Relaxed structures: RbO2

Films of RbO2 with (010) faces were cut to different thicknesses. Each has the bulk's composition, and bare surfaces. The in-plane lattice was held at the bulk's, and all atoms relaxed.

RbO2 (C2/c), relaxed in r2SCAN:
{"group": "C2/c", "cell": {"a": 6.945, "b": 4.515, "c": 7.485, "beta": 105.45}, "sites": [["O", "8f", 0.195, 0.3625, 0.4568], ["Rb", "4e", 0, 0.1672, 0.75]]}

RbO2 (C2/c), relaxed in PBEsol:
{"group": "C2/c", "cell": {"a": 6.87, "b": 4.502, "c": 7.45, "beta": 105.87}, "sites": [["O", "8f", 0.1946, 0.3627, 0.4558], ["Rb", "4e", 0, 0.1701, 0.75]]}

RbO2 (C2/c), relaxed in r2SCAN+D3(BJ):
{"group": "C2/c", "cell": {"a": 6.864, "b": 4.506, "c": 7.447, "beta": 105.6}, "sites": [["O", "8f", 0.194, 0.3625, 0.4566], ["Rb", "4e", 0, 0.1662, 0.75]]}

The (010) surface of RbO2 (C2/c), 4.5 Å film, relaxed in r2SCAN:
12
Lattice="7.4845 0.0183 0 -1.8688 6.6848 0 0 0 16.2673" pbc="T T F"
O 0.049 2.352 6.651
O 1.824 4.341 6.651
Rb 1.871 0.005 6.928
Rb 4.679 3.356 7.096
O 6.995 1.578 7.583
O 2.363 5.134 7.583
O 3.253 1.569 8.684
O -1.379 5.125 8.684
Rb 0.937 3.347 9.172
Rb 5.613 0.014 9.34
O 3.791 2.362 9.617
O 5.567 4.351 9.617

The (010) surface of RbO2 (C2/c), 4.5 Å film, relaxed in PBEsol:
12
Lattice="7.4493 -0.0015 0 -1.8775 6.6083 0 0 0 16.2673" pbc="T T F"
O 0.022 2.301 6.665
O 1.825 4.306 6.665
Rb 1.862 0 6.923
Rb 4.648 3.303 7.129
O 6.947 1.51 7.605
O 2.35 5.096 7.605
O 3.222 1.511 8.662
O -1.375 5.097 8.662
Rb 0.924 3.304 9.138
Rb 5.587 -0.001 9.344
O 3.747 2.301 9.602
O 5.55 4.306 9.602

The (010) surface of RbO2 (C2/c), 4.5 Å film, relaxed in r2SCAN+D3(BJ):
12
Lattice="7.4444 0.0156 0 -1.861 6.6063 0 0 0 16.2673" pbc="T T F"
O 0.045 2.337 6.645
O 1.817 4.277 6.645
Rb 1.861 0.004 6.911
Rb 4.653 3.315 7.087
O 6.951 1.553 7.572
O 2.355 5.077 7.572
O 3.228 1.545 8.695
O -1.367 5.069 8.695
Rb 0.931 3.307 9.18
Rb 5.583 0.012 9.357
O 3.767 2.345 9.622
O 5.539 4.285 9.622

The (010) surface of RbO2 (C2/c), 6.8 Å film, relaxed in r2SCAN:
18
Lattice="7.4845 0.0183 0 -1.8688 6.6848 0 0 0 18.5177" pbc="T T F"
O 0.104 2.597 6.541
O 1.769 4.097 6.541
Rb 1.871 0.005 6.735
O -0.367 1.738 7.425
O 2.24 4.956 7.425
Rb 4.679 3.356 7.537
O 3.038 1.331 8.715
O -1.165 5.363 8.715
Rb 5.613 0.014 9.214
Rb 0.937 3.347 9.304
O 3.512 2.03 9.803
O 5.846 4.682 9.803
Rb 1.871 0.005 10.981
O 6.917 1.622 11.093
O 2.441 5.09 11.093
Rb 4.679 3.356 11.782
O 6.446 0.764 11.977
O 2.912 5.948 11.977

The (010) surface of RbO2 (C2/c), 6.8 Å film, relaxed in PBEsol:
18
Lattice="7.4493 -0.0015 0 -1.8775 6.6083 0 0 0 18.5177" pbc="T T F"
O 0.123 2.459 6.567
O 1.724 4.149 6.567
Rb 1.862 0 6.771
O -0.436 1.646 7.439
O 2.283 4.962 7.439
Rb 4.648 3.303 7.548
O 3.03 1.293 8.719
O -1.183 5.315 8.719
Rb 0.924 3.304 9.238
Rb 5.587 -0.001 9.28
O 3.48 2.01 9.799
O 5.816 4.596 9.799
Rb 1.862 0 10.969
O 6.946 1.657 11.079
O 2.35 4.949 11.079
Rb 4.648 3.303 11.747
O 6.388 0.844 11.95
O 2.909 5.762 11.95

The (010) surface of RbO2 (C2/c), 6.8 Å film, relaxed in r2SCAN+D3(BJ):
18
Lattice="7.4444 0.0156 0 -1.861 6.6063 0 0 0 18.5177" pbc="T T F"
O 0.098 2.534 6.536
O 1.763 4.08 6.536
Rb 1.861 0.004 6.72
O -0.391 1.685 7.419
O 2.253 4.929 7.419
Rb 4.653 3.315 7.513
O 3.02 1.306 8.719
O -1.159 5.308 8.719
Rb 5.583 0.012 9.239
Rb 0.931 3.307 9.279
O 3.494 2.013 9.799
O 5.812 4.617 9.799
Rb 1.861 0.004 11.005
O 6.905 1.634 11.099
O 2.4 4.996 11.099
Rb 4.653 3.315 11.798
O 6.416 0.785 11.982
O 2.89 5.845 11.982

The (010) surface of RbO2 (C2/c), 9.0 Å film, relaxed in r2SCAN:
24
Lattice="7.4845 0.0183 0 -1.8688 6.6848 0 0 0 20.7682" pbc="T T F"
O -0.039 2.308 6.517
O 1.913 4.386 6.517
Rb 1.871 0.005 6.67
O 6.943 1.523 7.436
Rb 4.679 3.356 7.413
O 2.415 5.189 7.436
O 3.07 1.286 8.662
O -1.197 5.408 8.662
Rb 0.937 3.347 9.035
Rb 5.613 0.014 9.578
O 3.505 2.025 9.702
O 5.853 4.687 9.702
O -0.238 2.016 11.067
O 2.111 4.678 11.067
Rb 1.871 0.005 11.19
Rb 4.679 3.356 11.733
O 6.812 1.296 12.106
O 2.546 5.417 12.106
O 3.201 1.514 13.332
O -1.327 5.18 13.332
Rb 0.937 3.347 13.355
Rb 5.613 0.014 14.098
O 3.703 2.317 14.251
O 5.655 4.395 14.251

The (010) surface of RbO2 (C2/c), 9.0 Å film, relaxed in PBEsol:
24
Lattice="7.4493 -0.0015 0 -1.8775 6.6083 0 0 0 20.7682" pbc="T T F"
O -0.007 2.294 6.534
O 1.854 4.313 6.534
Rb 1.862 0 6.703
O 6.908 1.5 7.441
Rb 4.648 3.303 7.432
O 2.388 5.106 7.441
O 3.064 1.256 8.656
O -1.217 5.351 8.656
Rb 0.924 3.304 9.051
Rb 5.587 -0.001 9.572
O 3.492 1.987 9.702
O 5.805 4.619 9.702
O -0.233 1.988 11.066
O 2.08 4.62 11.066
Rb 1.862 0 11.196
Rb 4.648 3.303 11.717
O 6.788 1.256 12.112
O 2.508 5.35 12.112
O 3.184 1.501 13.327
Rb 0.924 3.304 13.336
O -1.336 5.107 13.327
Rb 5.587 -0.001 14.065
O 3.718 2.294 14.234
O 5.579 4.312 14.234

The (010) surface of RbO2 (C2/c), 9.0 Å film, relaxed in r2SCAN+D3(BJ):
24
Lattice="7.4444 0.0156 0 -1.861 6.6063 0 0 0 20.7682" pbc="T T F"
O -0.055 2.277 6.509
O 1.916 4.337 6.509
Rb 1.861 0.004 6.653
O 6.896 1.485 7.429
Rb 4.653 3.315 7.402
O 2.409 5.145 7.429
O 3.047 1.263 8.665
O -1.186 5.351 8.665
Rb 0.931 3.307 9.027
Rb 5.583 0.012 9.58
O 3.483 2.007 9.699
O 5.822 4.623 9.699
O -0.239 1.999 11.069
O 2.1 4.615 11.069
Rb 1.861 0.004 11.188
Rb 4.653 3.315 11.741
O 6.769 1.271 12.103
O 2.536 5.359 12.103
O 3.174 1.477 13.339
O -1.313 5.137 13.339
Rb 0.931 3.307 13.366
Rb 5.583 0.012 14.115
O 3.668 2.285 14.259
O 5.638 4.345 14.259
